Relaxed structures: CoSi

In CoSi, one Si atom in 16 was replaced by Ga or In. All runs used one cell of 32 atoms, in which the atoms and the lattice relaxed.

Ga substituting for Si in CoSi (Pm-3m), 1 in 16, spin-polarized, relaxed in PBEsol:
{"group": "Fm-3m", "cell": {"a": 11.036}, "sites": [["Co", "32f", 0.1241, 0.1241, 0.1241], ["Co", "32f", 0.1287, 0.1287, 0.3713], ["Ga", "4b", 0, 0, 0.5], ["Si", "4a", 0, 0, 0], ["Si", "8c", 0.25, 0.25, 0.25], ["Si", "24d", 0, 0.25, 0.25], ["Si", "24e", 0, 0, 0.2511]]}

Ga substituting for Si in CoSi (Pm-3m), 1 in 16, spin-polarized, relaxed in r2SCAN (doubtful):
{"group": "Fm-3m", "cell": {"a": 11.069}, "sites": [["Co", "32f", 0.1246, 0.1246, 0.1246], ["Co", "32f", 0.1275, 0.1275, 0.3725], ["Ga", "4b", 0, 0, 0.5], ["Si", "4a", 0, 0, 0], ["Si", "8c", 0.25, 0.25, 0.25], ["Si", "24d", 0, 0.25, 0.25], ["Si", "24e", 0, 0, 0.2502]]}

In substituting for Si in CoSi (Pm-3m), 1 in 16, spin-polarized, relaxed in PBEsol:
32
Lattice="-0.0187 -5.5976 -5.6144 -5.5326 5.5159 0.0631 5.5956 0 -5.5956" pbc="T T T"
Si 4.106 -4.239 -9.862
Si 1.382 -1.488 -9.69
Co 3.019 -2.779 -8.496
Co -0.188 -0.345 -8.481
Co 2.942 -0.119 -8.292
Si 1.398 -1.527 -7.12
Si -1.177 1.333 -7.132
Si 1.401 -4.135 -7.038
Si -1.406 -1.431 -6.971
Si 4.195 -1.419 -6.966
Si 1.49 1.388 -6.883
Co 2.924 -2.903 -5.882
Co 0.124 -0.072 -5.795
Co -0.08 -2.732 -5.719
Co -2.49 0.052 -5.701
Co 2.662 -0.245 -5.619
Co 5.283 -0.16 -5.481
Co 0.086 2.675 -5.454
Co -2.753 -2.605 -5.438
Si 1.317 -1.363 -4.159
Si -1.252 -1.324 -4.174
Si -1.334 1.285 -4.178
Si 1.406 1.374 -4.164
In -4.183 1.333 -4.126
Si -1.573 3.933 -4.14
Co 2.696 0.072 -2.843
Co -0.201 2.645 -2.746
Co -0.011 0.102 -2.557
Co -5.423 3.01 -2.525
Co -2.872 2.907 -2.445
Si -1.505 1.374 -1.253
Si -4.15 4.33 -1.121
